Relaxed structures: HfTiN2

In HfTiN2, every Hf atom was replaced by Nb or Mo. Each began in the structure of HfTiN2, and the atoms and the lattice relaxed within its symmetry.

NbTiN2 (R3m), held on the lattice of HfTiN2, relaxed in PBEsol (VASP):
{"group": "R3m", "cell": {"a": 3.335, "c": 16.293}, "sites": [["N", "3a", 0, 0, 0.3718], ["N", "3a", 0, 0, 0.8787], ["Nb", "3a", 0, 0, 0.4975], ["Ti", "3a", 0, 0, 0.002]]}
